Computed properties of TaNb2Ti2Mo (Cmmm)

TaNb2Ti2Mo was derived from TaNb2W2Mo (Cmmm; itself made from NbW by substitution) by replacing W by Ti.

r2SCAN: meta-GGA DFT, gave the structure
HSE06: hybrid DFT, relaxed for itself
PBEsol: plane-wave DFT, relaxed for itself
MACE-MPA-0: machine-learned potential, relaxed for itself

Computing times, on virtual CPUs of a shared AMD EPYC server
Method | k-points | One run
r2SCAN | 14×14×3 | 64 s on 1 CPU
PBEsol | 14×14×3 | 38 s on 1 CPU
r2SCAN (second run) | 14×14×3 | 1.7 min on 1 CPU
HSE06 | 11×11×3 | 48 s on 4 CPUs
MACE-MPA-0 | n/a | under 1 s on 1 CPU
One run is the wall time to compute the 6-atom cell from scratch, at fixed geometry with those k-points, plus any analysis of its bands, orbitals and charges, which differs between methods.

HSE06 tends to make a metal's bands too wide and its moments too large, so a GGA is often nearer to measurement. The density of states is a broadened average over interpolated bands, and can be 20% or more from the value at the Fermi level itself.

The crystal is orthorhombic (Cmmm). Its primitive cell in POSCAR format:
TaNb2Ti2Mo
1.0
1.6192 -2.3233 0
1.6192 2.3233 0
0 0 13.7598
Nb Mo Ta Ti
2 1 1 2
Direct
0 0 0.1603
0 0 0.8397
0.5 0.5 0
0 0 0.5
0.5 0.5 0.3312
0.5 0.5 0.6688

At 0 K, r2SCAN finds it unstable, with imaginary vibration at the zone centre (down to 38i cm⁻¹), though PBEsol finds no imaginary vibration at the zone centre. In r2SCAN it is unstable against its elements.

Property | r2SCAN | HSE06 | PBEsol | MACE-MPA-0
Formation energy (eV/atom) | 0.024 | 0.053 | 0.013 | 0.023
Volume per atom (Å³) | 17.25 | 17.16 | 16.78 | 17.26
Bulk modulus (GPa) | n/a | n/a | 169 | n/a
Density of states at E_F (states/eV per atom) | 1.46 | 1.15 | 1.49 | n/a
Shear modulus (GPa) | n/a | n/a | 45 | n/a
Debye temperature from elasticity (K) | n/a | n/a | 291 | n/a
Highest phonon at Γ (cm⁻¹) | 198 | 193 | n/a | 177

It has no band gap in r2SCAN, and the states at the Fermi level are mainly Ti d and Nb d. It has none in HSE06 either.